Relaxed structures: SrNi2As2

The outermost plane of As on both faces of a (101) film of SrNi2As2 was replaced by Ge or Sb. The film has 10 atoms in its cell. They relaxed, at the in-plane lattice that an earlier step gave it.

A (101) film of SrNi2As2, about 8 Å thick (on the ordered crystal's own axes), relaxed in PBEsol (GPAW):
10
Lattice="5.8505 -0.0006 0 -1.4503 3.8564 0 0 0 19.5755" pbc="T T F"
As 4.252 1.599 6.419
Ni 2.993 3.327 7.226
Sr 1.365 0.513 7.562
Ni 4.129 1.553 8.727
As 2.74 3.232 9.508
As 0.159 2.261 10.067
Ni 0.221 0.083 10.848
Sr 2.985 1.123 12.014
Ni -0.094 2.166 12.349
As 0.097 0.037 13.157

A (101) film of SrNi2As2, about 8 Å thick (on the ordered crystal's own axes), with Ge for the outermost As, relaxed in PBEsol (GPAW):
10
Lattice="5.8505 -0.0006 0 -1.4503 3.8564 0 0 0 19.737" pbc="T T F"
Ge 4.143 1.558 6.462
Ni 2.991 3.326 7.284
Sr 1.35 0.508 7.725
Ni 4.196 1.578 8.806
As 2.715 3.222 9.54
As 0.184 2.27 10.197
Ni 0.154 0.058 10.931
Sr 2.999 1.128 12.012
Ni -0.092 2.166 12.453
Ge 0.206 0.078 13.275

A (101) film of SrNi2As2, about 8 Å thick (on the ordered crystal's own axes), with Sb for the outermost As, relaxed in PBEsol (GPAW):
10
Lattice="5.8505 -0.0006 0 -1.4503 3.8564 0 0 0 19.737" pbc="T T F"
Sb 4.375 1.645 6.225
Ni 2.994 3.327 7.301
Sr 1.432 0.539 7.72
Ni 4.22 1.587 8.777
As 2.735 3.229 9.547
As 0.165 2.263 10.19
Ni 0.13 0.049 10.96
Sr 2.918 1.097 12.017
Ni -0.095 2.165 12.436
Sb 4.375 3.846 13.512
